Relaxed structures: MgZn3S4

One point defect at a time was put into strained MgZn3S4: S vacancy (site 1 of 4); S vacancy (site 3 of 4). The perfect cell has 32 atoms. Its lattice was held, and the atoms relaxed.

MgZn3S4 (P3m1), under +1% of biaxial strain in the (0001) plane, relaxed in PBEsol (VASP):
{"group": "P3m1", "cell": {"a": 3.87, "c": 12.516}, "sites": [["Mg", "1c", "2/3", "1/3", 0.5006], ["S", "1a", 0, 0, 0.059], ["S", "1a", 0, 0, 0.5702], ["S", "1c", "2/3", "1/3", 0.3044], ["S", "1c", "2/3", "1/3", 0.8143], ["Zn", "1a", 0, 0, 0.2451], ["Zn", "1a", 0, 0, 0.7558], ["Zn", "1c", "2/3", "1/3", 0.0006]]}

A neutral S vacancy (site 1 of 4) in MgZn3S4 (P3m1), under +1% of biaxial strain in the (0001) plane, 32-atom cell, relaxed in PBEsol (VASP):
31
Lattice="3.87 -6.7031 0 3.87 6.7031 0 0 0 12.516" pbc="T T T"
Zn 5.805 1.176 0.003
Zn 1.935 1.372 0.535
S 3.948 -2.253 2.282
S 5.805 1.182 2.322
S 3.793 4.45 2.282
Zn 4.23 -4.582 2.796
Zn 3.511 2.122 2.796
Zn 5.805 -1.013 3.077
Zn 1.935 -1.768 3.201
S 3.934 -4.542 5.196
S 3.807 2.161 5.196
S 1.935 -1.237 5.403
S 5.805 -1.143 5.398
Mg 5.805 1.142 6.14
Mg 1.935 1.054 6.22
Mg 3.91 -2.35 6.255
Mg 3.831 4.353 6.255
S 3.852 -2.204 8.726
S 1.935 1.156 8.681
S 5.805 1.185 8.652
S 3.889 4.499 8.726
Zn 5.805 -1.06 9.413
Zn 3.884 -4.445 9.495
Zn 1.935 -1.038 9.537
Zn 3.857 2.258 9.495
S 5.805 -1.048 11.746
S 3.897 -4.409 11.836
S 3.844 2.294 11.836
S 1.935 -0.9 11.896
Zn 3.834 -2.141 12.451
Zn 3.906 4.562 12.451

A neutral S vacancy (site 3 of 4) in MgZn3S4 (P3m1), under +1% of biaxial strain in the (0001) plane, 32-atom cell, relaxed in PBEsol (VASP):
31
Lattice="3.87 -6.7031 0 3.87 6.7031 0 0 0 12.516" pbc="T T T"
Zn 3.815 -2.167 0.013
Zn 1.925 1.123 0.011
Zn 5.744 1.116 0.012
S 1.921 1.12 2.334
S 3.888 4.456 2.28
S 3.845 -2.234 2.357
S 5.806 1.122 2.352
Zn 5.819 -1.135 3.041
Zn 3.882 -4.475 3.126
Zn 1.909 -1.104 3.108
Zn 3.856 2.231 3.079
S 5.829 -1.151 5.363
S 1.914 -1.118 5.446
S 3.877 2.18 5.411
S 4.002 -4.543 5.481
Mg 3.88 -2.263 6.217
Mg 5.857 1.09 6.222
Mg 3.855 4.411 6.321
Mg 2.053 1.048 6.537
S 3.835 -2.17 8.677
S 5.776 1.008 8.684
S 3.83 4.251 8.73
Zn 3.605 1.967 9.302
Zn 5.883 -1.261 9.449
Zn 2.369 -0.375 9.355
Zn 3.304 -4.17 9.611
S 1.927 -1.041 11.653
S 3.825 2.211 11.703
S 3.81 -4.428 11.811
S 5.785 -1.116 11.785
Zn 3.88 4.466 12.424
